Relaxed structures: TiW2

In TiW2, every Ti atom was replaced by Ge, Nb or Ta. Each began in the structure of TiW2, and the atoms and the lattice relaxed within its symmetry.

TiW2 (I4/mmm), relaxed in PBE (VASP):
{"group": "I4/mmm", "cell": {"a": 3.176, "c": 9.597}, "sites": [["Ti", "2a", 0, 0, 0], ["W", "4e", 0, 0, 0.3277]]}

TiW2 (I4/mmm), relaxed in revPBE (GPAW):
{"group": "I4/mmm", "cell": {"a": 3.188, "c": 9.635}, "sites": [["Ti", "2a", 0, 0, 0], ["W", "4e", 0, 0, 0.3272]]}

GeW2 (I4/mmm), relaxed in PBE (VASP):
{"group": "I4/mmm", "cell": {"a": 3.267, "c": 8.788}, "sites": [["Ge", "2a", 0, 0, 0], ["W", "4e", 0, 0, 0.3331]]}

GeW2 (I4/mmm), relaxed in revPBE (GPAW):
{"group": "I4/mmm", "cell": {"a": 3.278, "c": 8.799}, "sites": [["Ge", "2a", 0, 0, 0], ["W", "4e", 0, 0, 0.3329]]}

NbW2 (I4/mmm), relaxed in revPBE (GPAW):
{"group": "I4/mmm", "cell": {"a": 3.223, "c": 9.717}, "sites": [["Nb", "2a", 0, 0, 0], ["W", "4e", 0, 0, 0.33]]}

TaW2 (I4/mmm), relaxed in revPBE (GPAW):
{"group": "I4/mmm", "cell": {"a": 3.224, "c": 9.744}, "sites": [["Ta", "2a", 0, 0, 0], ["W", "4e", 0, 0, 0.3294]]}
